Relaxed structures: Sr2NBr

In Sr2NBr, a fraction x of the Sr atoms was replaced by Ca. Every composition used one cell of 8 atoms with 4 of these sites, and the atoms and the lattice relaxed.

Sr2NBr (R-3m), relaxed in LDA (Quantum ESPRESSO):
{"group": "R-3m", "cell": {"a": 3.837, "c": 21.479}, "sites": [["Br", "3a", 0, 0, 0], ["N", "3b", 0, 0, 0.5], ["Sr", "6c", 0, 0, 0.2279]]}

Sr2NBr (R-3m), relaxed in rev-vdW-DF2 (CP2K):
{"group": "R-3m", "cell": {"a": 3.942, "c": 22.072}, "sites": [["Br", "3a", 0, 0, 0], ["N", "3b", 0, 0, 0.5], ["Sr", "6c", 0, 0, 0.2277]]}

SrCaNBr (P2/m), relaxed in LDA (Quantum ESPRESSO):
{"group": "P2/m", "cell": {"a": 6.457, "b": 3.733, "c": 7.322, "beta": 107.15}, "sites": [["Br", "1a", 0, 0, 0], ["Br", "1e", 0.5, 0.5, 0], ["Ca", "2n", 0.2747, 0.5, 0.3309], ["N", "1f", 0, 0.5, 0.5], ["N", "1g", 0.5, 0, 0.5], ["Sr", "2m", 0.229, 0, 0.6905]]}

SrCaNBr (P2/m), relaxed in rev-vdW-DF2 (CP2K):
{"group": "P2/m", "cell": {"a": 6.631, "b": 3.835, "c": 7.514, "beta": 107.17}, "sites": [["Br", "1a", 0, 0, 0], ["Br", "1e", 0.5, 0.5, 0], ["Ca", "2n", 0.2748, 0.5, 0.3315], ["N", "1f", 0, 0.5, 0.5], ["N", "1g", 0.5, 0, 0.5], ["Sr", "2m", 0.2287, 0, 0.6896]]}

SrCa3N2Br2 (Pm), relaxed in PBEsol (VASP):
{"group": "Pm", "cell": {"a": 6.453, "b": 3.724, "c": 7.288, "beta": 107.23}, "sites": [["Br", "1a", 0.9902, 0, 0.9878], ["Br", "1b", 0.5062, 0.5, 0.9961], ["Ca", "1a", 0.2267, 0, 0.6791], ["Ca", "1a", 0.7757, 0, 0.3335], ["Ca", "1b", 0.7259, 0.5, 0.6793], ["N", "1a", 0.5079, 0, 0.5074], ["N", "1b", 0.9964, 0.5, 0.5054], ["Sr", "1b", 0.2709, 0.5, 0.3113]]}

Ca2NBr (R-3m), relaxed in PBEsol (VASP):
{"group": "R-3m", "cell": {"a": 3.668, "c": 20.465}, "sites": [["Br", "3a", 0, 0, 0], ["Ca", "6c", 0, 0, 0.2259], ["N", "3b", 0, 0, 0.5]]}

Ca2NBr (R-3m), relaxed in LDA (Quantum ESPRESSO):
{"group": "R-3m", "cell": {"a": 3.617, "c": 20.095}, "sites": [["Br", "3a", 0, 0, 0], ["Ca", "6c", 0, 0, 0.2263], ["N", "3b", 0, 0, 0.5]]}
